Computed properties of Ba2SrAl2MoO9 (P-3m1)

This crystal was derived from Sr3Al2MoO9 (P-3m1) by replacing 66.7% of the Sr by Ba in an ordered pattern.

Structure relaxed by r2SCAN in our DFT code. Also run on that structure: the hybrid HSE06 (our DFT code). Relaxed separately: PBEsol (our DFT code) and rMS-RPBEl (VASP).

Computing times, on virtual CPUs of a shared AMD EPYC server
Method | k-points | One run
r2SCAN (our DFT code) | 6×6×4 | 34 s on 1 CPU
PBEsol (our DFT code) | 6×6×4 | 33 s on 1 CPU
rMS-RPBEl (VASP) | 6×6×4 | not given
r2SCAN+D3(BJ)-ATM (our DFT code) | 6×6×4 | 28 s on 1 CPU
HSE06 (our DFT code) | 3×3×2 | 41 s on 1 CPU
One run is the wall time to compute the 15-atom cell from scratch, at fixed geometry with those k-points, plus any analysis of its bands, orbitals and charges, which differs between methods.

A static permittivity above about 25 can be sensitive to the pseudopotential for Ba. Programs then differ by 10 to 40%, and two that agree can share an error. rMS-RPBEl is a regularised meta-GGA “made simple”, meant for molecules on metals. rMS-RPBEl typically makes a semiconductor's gap 0.8 eV too narrow.

data_Ba2SrAl2MoO9
_symmetry_space_group_name_H-M 'P-3m1'
_symmetry_Int_Tables_number 164
_cell_length_a 5.541
_cell_length_b 5.541
_cell_length_c 6.781
_cell_angle_alpha 90
_cell_angle_beta 90
_cell_angle_gamma 120
loop_
_atom_site_label
_atom_site_fract_x
_atom_site_fract_y
_atom_site_fract_z
O1 0 0.5 0
O2 0.3271 0.1636 0.3338
Al1 0.6667 0.3333 0.1416
Sr1 0 0 0
Ba1 0.3333 0.6667 0.3259
Mo1 0 0 0.5

Al has 6 O at 1.87 to 2.09 Å; Mo has 6 O at 1.93 Å.

At 0 K, r2SCAN finds no imaginary vibration at the zone centre. Its r2SCAN energy of mixing from Sr3Al2MoO9 and Ba3Al2MoO9 in the P-3m1 structure is +7 meV/atom.

Property | r2SCAN | HSE06 | PBEsol | rMS-RPBEl
Band gap (eV) | 1.87 | 2.83 | 1.55 | 1.74
Formation energy (eV/atom) | −3.001 | n/a | −2.850 | −2.591
Volume per atom (Å³) | 12.02 | n/a | 11.85 | 12.34
Mean static permittivity | 35.9 | n/a | 30.1 | n/a
Bulk modulus (GPa) | n/a | n/a | 160 | n/a
Harmonic-mean electron mass (m_e) | 1.319 | n/a | 1.144 | n/a

In r2SCAN the gap is indirect; the valence edge is mainly O p; the conduction edge is mainly Mo d and O p.